YInO3 (Pnma)

The starting structure is a calculated one from the Materials Cloud three-dimensional crystals database, as copied in the data set Massive Atomic Diversity.

Structure relaxed by HSE06 in our DFT code. Relaxed separately: the machine-learned potential SevenNet-l3i5 and PBEsol (our DFT code).

Computing times, on virtual CPUs of a shared AMD EPYC server
Method | k-points | One run
HSE06 (our DFT code) | 4×3×4 | 93 s on 2 CPUs
HSE06 (VASP) | 3×2×3 | not given
PBEsol (our DFT code) | 4×3×4 | 38 s on 1 CPU
r2SCAN (our DFT code) | 4×3×4 | 61 s on 1 CPU
SCAN+rVV10 (VASP) | 4×3×4 | not given
LAK (VASP) | 4×3×4 | not given
DD-r2SCANH (VASP) | 2×2×2 | not given
SevenNet-l3i5 | n/a | under 1 s on 1 CPU
One run is the wall time to compute the 20-atom cell from scratch, at fixed geometry with those k-points, plus any analysis of its bands, orbitals and charges, which differs between methods. One run of DD-r2SCANH (VASP) leaves out the run for its permittivity. Semilocal runs correct the energies, forces and stresses of HSE06 (VASP) for a coarse k-mesh, and a single run's time leaves them out.

The crystal is orthorhombic (Pnma). Its primitive cell in POSCAR format:
YInO3
1.0
5.78 0 0
0 8.1447 0
0 0 5.471
O Y In
12 4 4
Direct
0.43 0.25 0.6437
0.57 0.75 0.3563
0.07 0.75 0.1437
0.93 0.25 0.8563
0.1926 0.5758 0.6893
0.8074 0.4242 0.3107
0.3074 0.4242 0.1893
0.6926 0.5758 0.8107
0.6926 0.9242 0.8107
0.3074 0.0758 0.1893
0.8074 0.0758 0.3107
0.1926 0.9242 0.6893
0.0639 0.25 0.476
0.9361 0.75 0.524
0.4361 0.75 0.976
0.5639 0.25 0.024
0 0 0
0.5 0 0.5
0.5 0.5 0.5
0 0.5 0

Y has 6 O at 2.22 to 2.54 Å; In has 6 O at 2.12 to 2.22 Å.

At 0 K, PBEsol finds no imaginary vibration at the zone centre, though SevenNet-l3i5 finds it unstable, with imaginary vibration in a supercell of 80 atoms (down to 30i cm⁻¹).

Property | HSE06 | SevenNet-l3i5 | PBEsol
Formation energy (eV/atom) | −2.630 | −2.512 | −2.599
Mean static permittivity | n/a | n/a | 37.3
Bulk modulus (GPa) | n/a | 145 | 157
Mean electronic permittivity | n/a | n/a | 4.66
Shear modulus (GPa) | n/a | 53 | 58